In5Ga3N4As4 (R3m)

This crystal was modelled from In5Ga3P4As4 (R3m; itself made from InP by substitution) by replacing P by N.

VASP relaxed the cell in r2SCAN, with PBE PAW potentials (N, Ga_d, As, In_d), a 520 eV cutoff, Gaussian smearing of 0.1 eV. A copy was also relaxed with PBEsol (VASP) and the machine-learned potential PET-MAD-S 1.6.

Computing times, on virtual CPUs of a shared Intel Xeon server
Method | k-points | One run
r2SCAN (VASP) | 9×9×9 | 7.3 min on 16 CPUs
PBEsol (VASP) | 9×9×9 | 3.9 min on 16 CPUs
PET-MAD-S 1.6 | n/a | under 1 s on 1 CPU
One run is the wall time to compute the 16-atom cell from scratch, at fixed geometry with those k-points, plus any analysis of its bands, orbitals and charges, which differs between methods.

An atom moved by 0.8 Å as the cell relaxed, so its bonds may not be those that it was built with. A machine-learned potential finds that this structure, once disturbed, distorts and gains at least 18 meV per atom. The density of states is a broadened average over interpolated bands, and can be 20% or more from the value at the Fermi level itself.

The crystal is trigonal (R3m). Its primitive cell in fractional coordinates:
a, b, c = 3.793, 3.793, 25.356 Å; α, β, γ = 94.29°, 94.29°, 60°
N 0.0352 0.0352 0.1056
N 0.4054 0.4054 0.2163
N 0.1491 0.1491 0.4473
N 0.6651 0.6651 0.9952
Ga 0.7453 0.7453 0.2359
Ga 0.1232 0.1232 0.3696
Ga 0.8708 0.8708 0.6123
As 0.7776 0.7776 0.3329
As 0.5253 0.5253 0.576
As 0.9029 0.9029 0.7087
As 0.2867 0.2867 0.8601
In 0.0068 0.0068 0.0205
In 0.3768 0.3768 0.1304
In 0.4901 0.4901 0.4704
In 0.2527 0.2527 0.7582
In 0.6369 0.6369 0.9106

Method | Formation energy (eV/atom) | Volume per atom (Å³) | Bulk modulus (GPa) | Density of states within 0.4 eV of E_F (states/eV per atom)
r2SCAN | −0.077 | 19.67 | n/a | 0.08
PBEsol | 0.029 | 19.49 | n/a | 0.11
PET-MAD-S 1.6 | −0.073 | 19.58 | 87 | n/a

It has no band gap in r2SCAN.

At 0 K, PET-MAD-S 1.6 finds it unstable, with imaginary vibration in a supercell of 64 atoms (down to 45i cm⁻¹).